Relaxed structures: CoAlSi

In CoAlSi, every Al atom was replaced by Zn, Ge or Sn. Each began in the structure of CoAlSi, and the atoms and the lattice relaxed within its symmetry.

CoAlSi (P21/m), relaxed in PBEsol (our DFT code):
{"group": "P2_1/m", "cell": {"a": 4.543, "b": 3.851, "c": 4.83, "beta": 108.64}, "sites": [["Al", "2e", 0.1548, 0.75, 0.9014], ["Co", "2e", 0.1219, 0.75, 0.3889], ["Si", "2e", 0.3784, 0.25, 0.6]]}

CoAlSi (P21/m), relaxed in AM05 (VASP):
{"group": "P2_1/m", "cell": {"a": 4.54, "b": 3.84, "c": 4.827, "beta": 108.68}, "sites": [["Al", "2e", 0.1575, 0.75, 0.902], ["Co", "2e", 0.1216, 0.75, 0.389], ["Si", "2e", 0.3784, 0.25, 0.5993]]}

CoZnSi (P21/m), relaxed in AM05 (VASP):
{"group": "P2_1/m", "cell": {"a": 4.513, "b": 3.811, "c": 4.905, "beta": 109.4}, "sites": [["Co", "2e", 0.1207, 0.75, 0.398], ["Si", "2e", 0.3808, 0.25, 0.5956], ["Zn", "2e", 0.1565, 0.75, 0.9138]]}

CoZnSi (P21/m), relaxed in r2SCAN (our DFT code):
{"group": "P2_1/m", "cell": {"a": 4.511, "b": 3.842, "c": 4.928, "beta": 109.13}, "sites": [["Co", "2e", 0.1212, 0.75, 0.3972], ["Si", "2e", 0.3795, 0.25, 0.5912], ["Zn", "2e", 0.1482, 0.75, 0.9119]]}

CoGeSi (P21/m), relaxed in AM05 (VASP):
{"group": "P2_1/m", "cell": {"a": 4.614, "b": 3.864, "c": 4.76, "beta": 109.7}, "sites": [["Co", "2e", 0.1179, 0.75, 0.3915], ["Ge", "2e", 0.1763, 0.75, 0.908], ["Si", "2e", 0.3848, 0.25, 0.6076]]}

CoGeSi (P21/m), relaxed in r2SCAN (our DFT code):
{"group": "P2_1/m", "cell": {"a": 4.64, "b": 3.878, "c": 4.764, "beta": 110.28}, "sites": [["Co", "2e", 0.1192, 0.75, 0.3944], ["Ge", "2e", 0.1717, 0.75, 0.9077], ["Si", "2e", 0.388, 0.25, 0.6125]]}

CoSnSi (P21/m), relaxed in AM05 (VASP):
{"group": "P2_1/m", "cell": {"a": 4.538, "b": 4.015, "c": 5.26, "beta": 105.94}, "sites": [["Co", "2e", 0.1189, 0.75, 0.3903], ["Si", "2e", 0.3547, 0.25, 0.5321], ["Sn", "2e", 0.2187, 0.75, 0.9191]]}

CoSnSi (P21/m), relaxed in r2SCAN (our DFT code):
{"group": "P2_1/m", "cell": {"a": 4.551, "b": 3.989, "c": 5.387, "beta": 106.48}, "sites": [["Co", "2e", 0.1189, 0.75, 0.3897], ["Si", "2e", 0.3568, 0.25, 0.5383], ["Sn", "2e", 0.2136, 0.75, 0.9181]]}

CoZnSi (P21/m), held on the lattice of CoAlSi, relaxed in PBEsol (our DFT code):
{"group": "P2_1/m", "cell": {"a": 4.543, "b": 3.851, "c": 4.83, "beta": 108.64}, "sites": [["Co", "2e", 0.1246, 0.75, 0.3996], ["Si", "2e", 0.3781, 0.25, 0.5943], ["Zn", "2e", 0.1523, 0.75, 0.9124]]}

CoZnSi (P21/m), held on the lattice of CoAlSi, relaxed in AM05 (VASP):
{"group": "P2_1/m", "cell": {"a": 4.54, "b": 3.84, "c": 4.826, "beta": 108.68}, "sites": [["Co", "2e", 0.1237, 0.75, 0.399], ["Si", "2e", 0.3782, 0.25, 0.5936], ["Zn", "2e", 0.1556, 0.75, 0.9128]]}

CoZnSi (P21/m), held on the lattice of CoAlSi, relaxed in r2SCAN (our DFT code):
{"group": "P2_1/m", "cell": {"a": 4.543, "b": 3.863, "c": 4.833, "beta": 108.62}, "sites": [["Co", "2e", 0.1244, 0.75, 0.3985], ["Si", "2e", 0.3773, 0.25, 0.5899], ["Zn", "2e", 0.1488, 0.75, 0.911]]}
